Relaxed structures: TiV7

In TiV7, one Ti atom in 4 was replaced by Mo, Hf or Ta. All runs used one cell of 32 atoms, in which the atoms and the lattice relaxed.

TiV7 (R-3m), relaxed in PBEsol:
{"group": "R-3m", "cell": {"a": 8.462, "c": 10.323}, "sites": [["Ti", "6c", 0, 0, 0.1292], ["V", "6c", 0, 0, 0.3796], ["V", "18h", 0.0052, 0.5026, 0.1236], ["V", "18h", 0.0056, 0.5028, 0.3738]]}

Mo substituting for Ti in TiV7 (R-3m), 1 in 4, relaxed in PBEsol:
{"group": "R3m", "cell": {"a": 8.462, "c": 20.596}, "sites": [["Mo", "3a", 0, 0, 0.9372], ["Ti", "3a", 0, 0, 0.0635], ["Ti", "3a", 0, 0, 0.4347], ["Ti", "3a", 0, 0, 0.5641], ["V", "3a", 0, 0, 0.19], ["V", "3a", 0, 0, 0.309], ["V", "3a", 0, 0, 0.6896], ["V", "3a", 0, 0, 0.8133], ["V", "9b", 0.0005, 0.5002, 0.3125], ["V", "9b", 0.0009, 0.5004, 0.5625], ["V", "9b", 0.0051, 0.5026, 0.8133], ["V", "9b", 0.0055, 0.5028, 0.9381], ["V", "9b", 0.006, 0.503, 0.4384], ["V", "9b", 0.1667, 0.3335, 0.5184], ["V", "9b", 0.1704, 0.3407, 0.395], ["V", "9b", 0.1714, 0.3428, 0.0214]]}

Hf substituting for Ti in TiV7 (R-3m), 1 in 4, relaxed in PBEsol:
{"group": "R3m", "cell": {"a": 8.476, "c": 20.806}, "sites": [["Hf", "3a", 0, 0, 0.939], ["Ti", "3a", 0, 0, 0.0701], ["Ti", "3a", 0, 0, 0.4335], ["Ti", "3a", 0, 0, 0.5619], ["V", "3a", 0, 0, 0.1916], ["V", "3a", 0, 0, 0.3102], ["V", "3a", 0, 0, 0.6884], ["V", "3a", 0, 0, 0.8092], ["V", "9b", 0.0028, 0.5014, 0.8126], ["V", "9b", 0.0039, 0.5019, 0.9375], ["V", "9b", 0.0078, 0.5039, 0.4388], ["V", "9b", 0.0144, 0.5072, 0.3138], ["V", "9b", 0.1684, 0.3368, 0.5189], ["V", "9b", 0.1689, 0.3377, 0.3949], ["V", "9b", 0.1702, 0.3405, 0.0211], ["V", "9b", 0.172, 0.3439, 0.8945]]}

Ta substituting for Ti in TiV7 (R-3m), 1 in 4, relaxed in PBEsol:
{"group": "R3m", "cell": {"a": 8.464, "c": 20.731}, "sites": [["Ta", "3a", 0, 0, 0.9387], ["Ti", "3a", 0, 0, 0.0688], ["Ti", "3a", 0, 0, 0.4325], ["Ti", "3a", 0, 0, 0.5612], ["V", "3a", 0, 0, 0.1918], ["V", "3a", 0, 0, 0.309], ["V", "3a", 0, 0, 0.6881], ["V", "3a", 0, 0, 0.811], ["V", "9b", 0.0033, 0.5016, 0.8129], ["V", "9b", 0.0035, 0.5017, 0.9374], ["V", "9b", 0.0075, 0.5037, 0.3134], ["V", "9b", 0.008, 0.504, 0.4389], ["V", "9b", 0.1688, 0.3377, 0.8957], ["V", "9b", 0.1689, 0.3377, 0.519], ["V", "9b", 0.1697, 0.3393, 0.0211], ["V", "9b", 0.17, 0.3399, 0.3944]]}
